Tetragonal SbMnO3 from first principles

This crystal was derived from SbFeO3 (P4mm; itself made from BiCoO3 by substitution) by replacing Fe by Mn.

VASP relaxed the cell in rev-vdW-DF2, with PBE PAW potentials (O, Mn_pv, Sb), a 520 eV cutoff, Gaussian smearing of 0.1 eV. That geometry also served for r2SCAN+rVV10 (VASP).

Computing times, on virtual CPUs of a shared server
Method | k-points | One run
rev-vdW-DF2 (VASP) | 7×7×7 | 3.1 min on 4 CPUs
r2SCAN+rVV10 (VASP) | 7×7×7 | 10 min on 4 CPUs
One run is the wall time to compute the 10-atom cell from scratch, at fixed geometry with those k-points, plus any analysis of its bands, orbitals and charges, which differs between methods.

A machine-learned potential finds that this structure, once disturbed, distorts and gains at least 142 meV per atom. The formation energy's elemental references include antiferromagnetic fcc Mn. Bulk SbMnO3 was computed with one antiparallel order, which can lower its symmetry. At its relaxed geometry under rev-vdW-DF2, the parallel order ends within 15 meV per magnetic atom, so the true order is left open.

The crystal is tetragonal (I4mm). Its primitive cell in POSCAR format:
SbMnO3
1.0
-3.6483 -3.6483 0
-3.6483 3.6483 0
-3.6483 0 -4.6287
O Mn Sb
6 2 2
Direct
0.1114 0.1113 0.2773
0.589 0.089 0.8221
0.1114 0.6114 0.2773
0.6113 0.6114 0.2773
0.0895 0.5895 0.821
0.6113 0.1113 0.2773
0.7945 0.2945 0.411
0.2951 0.7951 0.4097
0.0075 0.0075 0.9849
0.5075 0.5075 0.9849

Mn has 5 O at 1.90 to 1.93 Å; Sb has 8 O at 2.27 to 2.69 Å.

Method | Band gap (eV) | Formation energy (eV/atom) | Volume per atom (Å³)
rev-vdW-DF2 | 0.00 | −1.462 | 12.32
r2SCAN+rVV10 | 0.20 | n/a | n/a

It has no band gap in rev-vdW-DF2.